Computed properties of Nb2W2CN2 (C2)

This crystal was built from Nb2Cr2CN2 (Imm2; itself made from Nb4N3 by substitution) by replacing Cr by W, then rearranging the C and N atoms into a pattern of space group C2.

How was it computed?
We optimised the atoms and lattice with plane-wave r2SCAN, keeping the symmetry. We then ran the hybrid HSE06 on the result. For comparison we relaxed it with PBEsol.

Computing times, on virtual CPUs of a shared AMD EPYC server
Method | k-points | One run
r2SCAN | 7×7×6 | 3.4 min on 1 CPU
PBEsol | 7×7×6 | 2.2 min on 1 CPU
r2SCAN+SOC | 7×7×6 | 2.6 min on 4 CPUs
HSE06 | 7×7×6 | 2.2 min on 8 CPUs
HSEsol | 7×7×6 | 2.4 min on 8 CPUs
One run is the wall time to compute the 14-atom cell from scratch, at fixed geometry with those k-points, plus any analysis of its bands, orbitals and charges, which differs between methods.

The formation energy's elemental references include diamond-cubic C. HSE06 tends to make a metal's bands too wide and its moments too large, so a GGA is often nearer to measurement. The density of states is a broadened average over interpolated bands, and can be 20% or more from the value at the Fermi level itself.

Where are the atoms?
The crystal is monoclinic (C2). Its primitive cell in extended XYZ format, in Å:
14
Lattice="-2.1751 2.1622 4.3348 2.1751 -2.1622 4.3348 4.3326 4.3068 0" pbc="T T T"
C 2.171 -0.004 6.365
C 4.337 2.149 6.439
N 2.162 4.311 6.381
N -0.004 2.158 6.411
N 4.335 4.296 0.108
N 2.164 2.164 4.443
W 2.171 -0.004 4.229
W 2.162 4.311 4.253
W -0.063 0.08 2.394
W 2.229 2.073 6.728
Nb 0.025 -0.008 6.551
Nb 2.142 2.161 2.216
Nb -0.004 2.158 4.255
Nb 4.337 2.149 4.249

What does the calculation predict?
Property | Method and value
Formation energy (eV/atom) | r2SCAN gives −0.526, PBEsol gives −0.572
Volume per atom (Å³) | r2SCAN gives 11.60, PBEsol gives 11.40
Density of states within 0.4 eV of E_F (states/eV per atom) | r2SCAN gives 0.33, HSE06 gives 0.26, PBEsol gives 0.36

It has no band gap in r2SCAN, and the states at the Fermi level are mainly W d and Nb d. It has none in HSE06 or HSEsol either.

What is known of its stability?
At 0 K, the machine-learned potential PET-MAD-S 1.6 finds no imaginary vibration in a supercell of 56 atoms. In r2SCAN another ordering, of space group P1, lies 4 meV/atom lower.